Orthorhombic LiYFe from first principles

The starting structure is that of CeRhZn (Pnma), with Rh replaced by Fe, Ce replaced by Y, and Zn replaced by Li.

VASP relaxed the atoms and the lattice in PBE, with PBE PAW potentials (Li_sv, Fe_pv, Y_sv), a 520 eV cutoff, Gaussian smearing of 0.1 eV and 4×7×2 k-points along the computed cell's own vectors. The spins are collinear and spin–orbit coupling is left out, so no moment has an orbital part. An atom's moment is the part within a sphere round it, so the atoms' moments needn't add up to the cell's. In a test, such moments on V to Ni lay typically 0.2 to 0.4 μB from measured ordered moments. In a test, a search of spin orders like the one below ended with antiparallel spins for three in four known antiferromagnets, and with parallel ones for seven in eight ferromagnets.

Computing times, on virtual CPUs of a shared Intel Xeon server
Method | k-points | Work | Runs | Total CPU time
PBE (VASP) | 4×7×2 | 1 cell of 24 atoms, relaxed | 5 | 12 h
A total includes any relaxation, mostly from another method's geometry, and further runs for band edges, spin states, other properties or references, whose cells and meshes can differ.

The PBE formation energy is against the pure elements, each relaxed by the same method, and has no fitted corrections. In a test on known compounds, such values lay typically 0.05 eV per atom from measured enthalpies, and over 0.18 in one case of ten.

The crystal is orthorhombic, Pnma (No. 62), with a = 7.213 Å, b = 3.986 Å, c = 16.284 Å. These and the sites are of the conventional cell, and the computed one has 24 atoms.

Element | Site | Position | Spin moment in PBE (μB)
Li | 4c | 0.1448, 1/4, 0.8503 | −0.02
Li | 4c | 0.0002, 1/4, 0.5648 | −0.02
Fe | 4c | 0.2422, 1/4, 0.4382 | 2.44
Fe | 4c | 0.2362, 3/4, 0.1885 | 2.13
Y | 4c | 0.1574, 1/4, 0.0624 | −0.42
Y | 4c | 0.0225, 1/4, 0.2785 | −0.33

Property | Method and value
Net spin moment of the 24-atom cell | PBE gives 13.14 μB
Formation energy | PBE gives 0.267 eV/atom
Volume | PBE gives 19.51 Å³ per atom

In PBE the state given has antiparallel spins that don't cancel, and no gap or one of under 0.1 eV. Its spins started with sizes of 3 μB on Fe. The crystal was first relaxed from a start with parallel spins, and two other patterns of signs were then tried at that geometry. The first state is the one given. The nearest other had antiparallel spins that don't cancel, with a net moment of 9.35 μB for this cell, and lay 27 meV per atom of Fe above it. An order that wasn't tried may lie lower. The relaxation kept the symmetry of the atoms and their starting spins. Any distortions of under 0.02 Å were then averaged out.

As the formation energy is positive, the crystal is unstable against its elements in this method.